Relaxed structures: Sr3Mn2O7

One point defect at a time was put into Sr3Mn2O7: Mn vacancy; Sr vacancy (12-fold site); Sr vacancy (9-fold site). The perfect cell has 48 atoms. Its lattice was held, and the atoms relaxed.

A neutral Mn vacancy in Sr3Mn2O7 (I4/mmm), 48-atom cell, spin-polarized, not the ground state, relaxed in r2SCAN:
47
Lattice="-7.604 0 0 0 7.604 0 -1.901 1.901 -10.0145" pbc="T T T"
O -7.621 3.759 -9.941
O -3.759 7.621 -9.941
O -7.527 7.527 -9.746
O -3.781 1.904 -8.089
O -5.697 3.772 -8.128
Mn -3.828 3.828 -8.108
O -1.904 3.781 -8.089
Mn -7.646 3.866 -8.09
O -7.618 5.663 -8.067
O -3.772 5.697 -8.128
O -5.663 7.618 -8.067
Mn -3.866 7.646 -8.09
Mn -7.714 7.714 -8.064
O -7.628 1.875 -8.029
O -1.875 7.628 -8.029
Sr -5.699 1.926 -6.364
Sr -5.702 5.702 -6.417
Sr -1.926 5.699 -6.364
Sr -1.949 1.949 -6.3
O -7.613 3.792 -6.163
O -3.815 3.815 -6.186
O -7.553 7.553 -6.186
O -3.792 7.613 -6.163
O -5.696 5.696 -4.057
O -5.717 1.891 -3.866
O -1.914 1.914 -3.86
O -1.891 5.717 -3.866
Sr -7.512 7.512 -3.652
Sr -7.531 3.883 -3.648
Sr -3.884 3.884 -3.629
Sr -3.883 7.531 -3.648
Mn -5.756 1.89 -2.066
Mn -1.89 5.756 -2.066
O -7.592 1.879 -1.983
O -3.778 1.882 -1.953
Mn -1.934 1.934 -2.027
O -1.882 3.778 -1.953
O -1.879 7.592 -1.983
O -5.675 3.602 -1.795
O -7.762 5.677 -1.809
O -3.602 5.675 -1.795
O -5.677 7.762 -1.809
Sr -0.022 0.022 -0.039
O -1.877 1.877 -0.025
Sr -7.596 3.815 -0.039
Sr -3.801 3.801 -0.035
Sr -3.815 7.596 -0.039

A neutral Sr vacancy (12-fold site) in Sr3Mn2O7 (I4/mmm), 48-atom cell, spin-polarized, not the ground state, relaxed in r2SCAN:
{"group": "C2/m", "cell": {"a": 10.754, "b": 10.754, "c": 10.369, "beta": 105.03}, "sites": [["Mn", "4i", 0.1991, 0, 0.8089], ["Mn", "4i", 0.2053, 0.5, 0.8089], ["Mn", "8j", 0.0477, 0.2468, 0.1907], ["O", "4g", 0, 0.2549, 0], ["O", "4i", 0.1543, 0, 0.6186], ["O", "4i", 0.155, 0.5, 0.6188], ["O", "4i", 0.2453, 0.5, 0], ["O", "8j", 0.077, 0.3756, 0.8105], ["O", "8j", 0.0804, 0.1289, 0.8059], ["O", "8j", 0.0951, 0.2497, 0.3806], ["O", "8j", 0.1718, 0.3757, 0.1894], ["O", "8j", 0.1775, 0.1289, 0.1941], ["Sr", "2b", 0, 0.5, 0], ["Sr", "4e", 0.25, 0.25, 0], ["Sr", "4i", 0.0899, 0, 0.3607], ["Sr", "4i", 0.0913, 0.5, 0.3642], ["Sr", "8j", 0.1581, 0.2497, 0.6325]]}

A neutral Sr vacancy (12-fold site) in Sr3Mn2O7 (I4/mmm), 48-atom cell, spin-polarized, not the ground state, relaxed in PBEsol:
{"group": "C2/m", "cell": {"a": 10.697, "b": 10.697, "c": 10.293, "beta": 105.06}, "sites": [["Mn", "4i", 0.199, 0, 0.8105], ["Mn", "4i", 0.2063, 0.5, 0.8105], ["Mn", "8j", 0.0473, 0.2463, 0.1892], ["O", "4g", 0, 0.2583, 0], ["O", "4i", 0.1531, 0, 0.6188], ["O", "4i", 0.1563, 0.5, 0.619], ["O", "4i", 0.2416, 0.5, 0], ["O", "8j", 0.0768, 0.3753, 0.8083], ["O", "8j", 0.0809, 0.1291, 0.8069], ["O", "8j", 0.0951, 0.2484, 0.3804], ["O", "8j", 0.1726, 0.3753, 0.1916], ["O", "8j", 0.1775, 0.1292, 0.1932], ["Sr", "2b", 0, 0.5, 0], ["Sr", "4e", 0.25, 0.25, 0], ["Sr", "4i", 0.09, 0, 0.3611], ["Sr", "4i", 0.0912, 0.5, 0.3636], ["Sr", "8j", 0.1583, 0.2497, 0.6333]]}

A neutral Sr vacancy (9-fold site) in Sr3Mn2O7 (I4/mmm), 48-atom cell, spin-polarized, not the ground state, relaxed in r2SCAN:
47
Lattice="-7.604 0 0 0 7.604 0 -1.901 1.901 -10.0145" pbc="T T T"
Sr -5.693 1.91 -10.01
Sr -1.91 1.91 -9.996
Sr -1.91 5.693 -10.01
O -7.592 7.592 -9.982
Sr -5.696 5.696 -9.93
O -7.606 1.906 -8.151
O -3.801 1.901 -8.153
O -1.901 3.801 -8.153
O -1.906 7.606 -8.151
O -5.702 3.747 -8.143
O -7.657 5.699 -8.139
O -3.747 5.702 -8.143
O -5.699 7.657 -8.139
Mn -7.578 3.827 -7.994
Mn -3.827 3.827 -7.996
Mn -7.579 7.579 -8.007
Mn -3.827 7.578 -7.994
Sr -1.901 1.901 -6.361
Sr -5.703 1.9 -6.339
Sr -1.9 5.703 -6.339
O -7.686 3.72 -6.194
O -3.719 3.719 -6.194
O -7.689 7.689 -6.194
O -3.72 7.686 -6.194
O -5.705 1.901 -3.832
O -1.899 1.899 -3.838
O -1.901 5.705 -3.832
Sr -7.572 3.833 -3.708
Sr -3.832 3.832 -3.705
O -5.702 5.702 -3.719
Sr -7.574 7.574 -3.706
Sr -3.833 7.572 -3.708
Mn -1.902 1.902 -1.957
O -7.604 1.902 -1.926
Mn -5.699 1.902 -1.932
O -3.805 1.902 -1.939
O -5.703 3.799 -1.881
O -1.902 3.805 -1.939
O -7.609 5.704 -1.875
Mn -5.699 5.699 -1.912
O -3.799 5.703 -1.881
Mn -1.902 5.699 -1.932
O -5.704 7.609 -1.875
O -1.902 7.604 -1.926
O -5.691 1.912 -0.026
O -1.914 1.914 -0.036
O -1.912 5.691 -0.026

A neutral Sr vacancy (9-fold site) in Sr3Mn2O7 (I4/mmm), 48-atom cell, spin-polarized, not the ground state, relaxed in PBEsol:
47
Lattice="-7.5642 0 0 0 7.5642 0 -1.8911 1.8911 -9.9394" pbc="T T T"
Sr -5.67 1.896 -9.927
Sr -1.898 1.898 -9.909
Sr -5.672 5.672 -9.867
Sr -1.896 5.67 -9.927
O -7.545 7.545 -9.932
O -7.567 1.898 -8.087
O -3.782 1.893 -8.09
O -5.673 3.729 -8.085
O -1.893 3.782 -8.09
O -7.624 5.669 -8.079
O -3.729 5.673 -8.085
O -5.669 7.624 -8.079
O -1.898 7.567 -8.087
Mn -7.534 3.809 -7.921
Mn -3.811 3.811 -7.922
Mn -7.532 7.532 -7.942
Mn -3.809 7.534 -7.921
Sr -5.676 1.887 -6.291
Sr -1.889 1.889 -6.325
Sr -1.887 5.676 -6.291
O -7.642 7.642 -6.154
O -7.643 3.705 -6.142
O -3.704 3.704 -6.144
O -3.705 7.643 -6.142
O -5.681 1.886 -3.817
O -1.884 1.884 -3.816
O -1.886 5.681 -3.817
Sr -7.539 3.808 -3.661
Sr -3.809 3.809 -3.66
O -5.677 5.677 -3.68
Sr -7.542 7.542 -3.658
Sr -3.808 7.539 -3.661
O -7.559 1.884 -1.921
Mn -5.676 1.902 -1.892
O -3.781 1.884 -1.95
Mn -1.9 1.9 -1.92
O -5.665 3.775 -1.891
O -1.884 3.781 -1.95
O -7.562 5.668 -1.868
Mn -5.682 5.682 -1.886
O -3.775 5.665 -1.891
Mn -1.902 5.676 -1.892
O -5.668 7.562 -1.868
O -1.884 7.559 -1.921
O -1.908 1.908 -0.053
O -5.656 1.905 -0.037
O -1.905 5.656 -0.037
